Relaxed structures: Ti3MnPt12

One point defect at a time was put into Ti3MnPt12: Ti vacancy (site 1 of 2); Pt vacancy (site 3 of 5). The perfect cell has 32 atoms. Its lattice was held, and the atoms relaxed.

Ti3MnPt12 (P4/mmm), spin-polarized, relaxed in PBEsol:
{"group": "P4/mmm", "cell": {"a": 3.895, "c": 15.57}, "sites": [["Mn", "1b", 0, 0, 0.5], ["Pt", "1c", 0.5, 0.5, 0], ["Pt", "1d", 0.5, 0.5, 0.5], ["Pt", "2h", 0.5, 0.5, 0.249], ["Pt", "4i", 0, 0.5, 0.1244], ["Pt", "4i", 0, 0.5, 0.373], ["Ti", "1a", 0, 0, 0], ["Ti", "2g", 0, 0, 0.2546]]}

Ti3MnPt12 (P4/mmm), spin-polarized, relaxed in r2SCAN:
{"group": "P4/mmm", "cell": {"a": 3.92, "c": 15.668}, "sites": [["Mn", "1b", 0, 0, 0.5], ["Pt", "1c", 0.5, 0.5, 0], ["Pt", "1d", 0.5, 0.5, 0.5], ["Pt", "2h", 0.5, 0.5, 0.2482], ["Pt", "4i", 0, 0.5, 0.1241], ["Pt", "4i", 0, 0.5, 0.3719], ["Ti", "1a", 0, 0, 0], ["Ti", "2g", 0, 0, 0.2547]]}

A neutral Ti vacancy (site 1 of 2) in Ti3MnPt12 (P4/mmm), 32-atom cell, spin-polarized, relaxed in PBEsol:
{"group": "I4/mmm", "cell": {"a": 5.508, "c": 31.14}, "sites": [["Mn", "4e", 0, 0, 0.2497], ["Pt", "4c", 0, 0.5, 0], ["Pt", "4d", 0, 0.5, 0.25], ["Pt", "8g", 0, 0.5, 0.1241], ["Pt", "16m", 0.2493, 0.2493, 0.0615], ["Pt", "16m", 0.2497, 0.2497, 0.3138], ["Ti", "2b", 0, 0, 0.5], ["Ti", "4e", 0, 0, 0.1257], ["Ti", "4e", 0, 0, 0.3779]]}

A neutral Ti vacancy (site 1 of 2) in Ti3MnPt12 (P4/mmm), 32-atom cell, spin-polarized, relaxed in r2SCAN:
{"group": "I4/mmm", "cell": {"a": 5.544, "c": 31.336}, "sites": [["Mn", "4e", 0, 0, 0.2497], ["Pt", "4c", 0, 0.5, 0], ["Pt", "4d", 0, 0.5, 0.25], ["Pt", "8g", 0, 0.5, 0.1237], ["Pt", "16m", 0.2493, 0.2493, 0.0613], ["Pt", "16m", 0.2497, 0.2497, 0.3144], ["Ti", "2b", 0, 0, 0.5], ["Ti", "4e", 0, 0, 0.1258], ["Ti", "4e", 0, 0, 0.3781]]}

A neutral Pt vacancy (site 3 of 5) in Ti3MnPt12 (P4/mmm), 32-atom cell, spin-polarized, relaxed in PBEsol:
{"group": "I4mm", "cell": {"a": 5.508, "c": 31.14}, "sites": [["Mn", "4b", 0, 0.5, 0.2489], ["Pt", "2a", 0, 0, 0.0014], ["Pt", "2a", 0, 0, 0.2487], ["Pt", "2a", 0, 0, 0.3755], ["Pt", "2a", 0, 0, 0.5004], ["Pt", "2a", 0, 0, 0.6246], ["Pt", "2a", 0, 0, 0.7495], ["Pt", "2a", 0, 0, 0.8756], ["Pt", "8c", 0.2461, 0.2461, 0.1847], ["Pt", "8c", 0.248, 0.248, 0.0639], ["Pt", "8c", 0.2499, 0.2499, 0.9383], ["Pt", "8c", 0.2499, 0.2499, 0.3131], ["Ti", "4b", 0, 0.5, 0.0013], ["Ti", "4b", 0, 0.5, 0.127], ["Ti", "4b", 0, 0.5, 0.3728]]}

A neutral Pt vacancy (site 3 of 5) in Ti3MnPt12 (P4/mmm), 32-atom cell, spin-polarized, relaxed in r2SCAN:
{"group": "I4mm", "cell": {"a": 5.544, "c": 31.336}, "sites": [["Mn", "4b", 0, 0.5, 0.2489], ["Pt", "2a", 0, 0, 0.0014], ["Pt", "2a", 0, 0, 0.2487], ["Pt", "2a", 0, 0, 0.3759], ["Pt", "2a", 0, 0, 0.5003], ["Pt", "2a", 0, 0, 0.6242], ["Pt", "2a", 0, 0, 0.7495], ["Pt", "2a", 0, 0, 0.876], ["Pt", "8c", 0.2458, 0.2458, 0.184], ["Pt", "8c", 0.2479, 0.2479, 0.0638], ["Pt", "8c", 0.2499, 0.2499, 0.3137], ["Pt", "8c", 0.2499, 0.2499, 0.9384], ["Ti", "4b", 0, 0.5, 0.0013], ["Ti", "4b", 0, 0.5, 0.1269], ["Ti", "4b", 0, 0.5, 0.3727]]}
